Relaxed structures: Ga2TeS

The S and Te atoms of Ga2TeS were arranged in different patterns on the sites that they share. All patterns used one cell of 16 atoms with 8 of these sites, and the atoms and the lattice relaxed.

Ga2TeS (P63mc), relaxed in HSE06+D3 (VASP):
{"group": "P6_3mc", "cell": {"a": 3.838, "c": 16.552}, "sites": [["Ga", "2b", "1/3", "2/3", 0.6822], ["Ga", "2b", "1/3", "2/3", 0.83], ["S", "2b", "1/3", "2/3", 0.3876], ["Te", "2b", "1/3", "2/3", 0.1002]]}

Ga2TeS (P3m1), P3m1 order with 33% unlike pairs, relaxed in HSE06+D3 (VASP):
{"group": "P3m1", "cell": {"a": 3.838, "c": 33.037}, "sites": [["Ga", "1a", 0, 0, 0.3365], ["Ga", "1a", 0, 0, 0.4106], ["Ga", "1a", 0, 0, 0.8366], ["Ga", "1a", 0, 0, 0.9102], ["Ga", "1c", "2/3", "1/3", 0.0863], ["Ga", "1c", "2/3", "1/3", 0.1604], ["Ga", "1c", "2/3", "1/3", 0.5864], ["Ga", "1c", "2/3", "1/3", 0.6609], ["S", "1a", 0, 0, 0.0576], ["S", "1a", 0, 0, 0.5577], ["S", "1a", 0, 0, 0.6892], ["S", "1c", "2/3", "1/3", 0.3078], ["Te", "1a", 0, 0, 0.2015], ["Te", "1c", "2/3", "1/3", 0.4517], ["Te", "1c", "2/3", "1/3", 0.7952], ["Te", "1c", "2/3", "1/3", 0.9514]]}

Ga2TeS (P3m1), P3m1 order with 33% unlike pairs, relaxed in rev-vdW-DF2 (VASP):
{"group": "P3m1", "cell": {"a": 3.871, "c": 32.367}, "sites": [["Ga", "1a", 0, 0, 0.3357], ["Ga", "1a", 0, 0, 0.4114], ["Ga", "1a", 0, 0, 0.8358], ["Ga", "1a", 0, 0, 0.911], ["Ga", "1c", "2/3", "1/3", 0.0858], ["Ga", "1c", "2/3", "1/3", 0.1615], ["Ga", "1c", "2/3", "1/3", 0.5852], ["Ga", "1c", "2/3", "1/3", 0.6614], ["S", "1a", 0, 0, 0.0557], ["S", "1a", 0, 0, 0.5553], ["S", "1a", 0, 0, 0.691], ["S", "1c", "2/3", "1/3", 0.3056], ["Te", "1a", 0, 0, 0.204], ["Te", "1c", "2/3", "1/3", 0.4539], ["Te", "1c", "2/3", "1/3", 0.7928], ["Te", "1c", "2/3", "1/3", 0.9539]]}

Ga2TeS (P3m1), P3m1 order with 33% unlike pairs, relaxed in r2SCAN+D3(BJ) (VASP):
{"group": "P3m1", "cell": {"a": 3.839, "c": 32.415}, "sites": [["Ga", "1a", 0, 0, 0.3366], ["Ga", "1a", 0, 0, 0.4114], ["Ga", "1a", 0, 0, 0.8356], ["Ga", "1a", 0, 0, 0.9099], ["Ga", "1c", "2/3", "1/3", 0.0865], ["Ga", "1c", "2/3", "1/3", 0.1613], ["Ga", "1c", "2/3", "1/3", 0.5856], ["Ga", "1c", "2/3", "1/3", 0.661], ["S", "1a", 0, 0, 0.0571], ["S", "1a", 0, 0, 0.5563], ["S", "1a", 0, 0, 0.6899], ["S", "1c", "2/3", "1/3", 0.3072], ["Te", "1a", 0, 0, 0.2032], ["Te", "1c", "2/3", "1/3", 0.4532], ["Te", "1c", "2/3", "1/3", 0.7935], ["Te", "1c", "2/3", "1/3", 0.9518]]}

Ga2TeS (P3m1), P3m1 order with 17% unlike pairs, relaxed in HSE06+D3 (VASP):
{"group": "P3m1", "cell": {"a": 3.84, "c": 33.088}, "sites": [["Ga", "1a", 0, 0, 0.3344], ["Ga", "1a", 0, 0, 0.4084], ["Ga", "1a", 0, 0, 0.8538], ["Ga", "1a", 0, 0, 0.9278], ["Ga", "1c", "2/3", "1/3", 0.0839], ["Ga", "1c", "2/3", "1/3", 0.1583], ["Ga", "1c", "2/3", "1/3", 0.5859], ["Ga", "1c", "2/3", "1/3", 0.6595], ["S", "1a", 0, 0, 0.0557], ["S", "1a", 0, 0, 0.1869], ["S", "1c", "2/3", "1/3", 0.4371], ["S", "1c", "2/3", "1/3", 0.9564], ["Te", "1a", 0, 0, 0.5448], ["Te", "1a", 0, 0, 0.7008], ["Te", "1c", "2/3", "1/3", 0.2934], ["Te", "1c", "2/3", "1/3", 0.8127]]}

Ga2TeS (P3m1), P3m1 order with 17% unlike pairs, relaxed in rev-vdW-DF2 (VASP):
{"group": "P3m1", "cell": {"a": 3.872, "c": 32.285}, "sites": [["Ga", "1a", 0, 0, 0.3337], ["Ga", "1a", 0, 0, 0.4095], ["Ga", "1a", 0, 0, 0.8532], ["Ga", "1a", 0, 0, 0.9291], ["Ga", "1c", "2/3", "1/3", 0.0828], ["Ga", "1c", "2/3", "1/3", 0.1592], ["Ga", "1c", "2/3", "1/3", 0.5848], ["Ga", "1c", "2/3", "1/3", 0.6602], ["S", "1a", 0, 0, 0.0532], ["S", "1a", 0, 0, 0.1892], ["S", "1c", "2/3", "1/3", 0.4397], ["S", "1c", "2/3", "1/3", 0.959], ["Te", "1a", 0, 0, 0.542], ["Te", "1a", 0, 0, 0.7033], ["Te", "1c", "2/3", "1/3", 0.291], ["Te", "1c", "2/3", "1/3", 0.8104]]}

Ga2TeS (P3m1), P3m1 order with 17% unlike pairs, relaxed in r2SCAN+D3(BJ) (VASP):
{"group": "P3m1", "cell": {"a": 3.839, "c": 32.308}, "sites": [["Ga", "1a", 0, 0, 0.3341], ["Ga", "1a", 0, 0, 0.4091], ["Ga", "1a", 0, 0, 0.8541], ["Ga", "1a", 0, 0, 0.9292], ["Ga", "1c", "2/3", "1/3", 0.0831], ["Ga", "1c", "2/3", "1/3", 0.1587], ["Ga", "1c", "2/3", "1/3", 0.5847], ["Ga", "1c", "2/3", "1/3", 0.6593], ["S", "1a", 0, 0, 0.0542], ["S", "1a", 0, 0, 0.1881], ["S", "1c", "2/3", "1/3", 0.4386], ["S", "1c", "2/3", "1/3", 0.9585], ["Te", "1a", 0, 0, 0.5427], ["Te", "1a", 0, 0, 0.7016], ["Te", "1c", "2/3", "1/3", 0.2921], ["Te", "1c", "2/3", "1/3", 0.8121]]}
